Relaxed structures: AlB4N5

In AlB4N5, every Al atom was replaced by Sc or In. Each began in the structure of AlB4N5, and the atoms and the lattice relaxed within its symmetry.

ScB4N5 (R3m), held on the lattice of AlB4N5, relaxed in PBE (VASP):
{"group": "R3m", "cell": {"a": 2.681, "c": 33.031}, "sites": [["B", "3a", 0, 0, 0.1962], ["B", "3a", 0, 0, 0.4096], ["B", "3a", 0, 0, 0.5896], ["B", "3a", 0, 0, 0.8029], ["N", "3a", 0, 0, 0.1506], ["N", "3a", 0, 0, 0.3649], ["N", "3a", 0, 0, 0.5438], ["N", "3a", 0, 0, 0.7573], ["N", "3a", 0, 0, 0.9367], ["Sc", "3a", 0, 0, 0.9984]]}
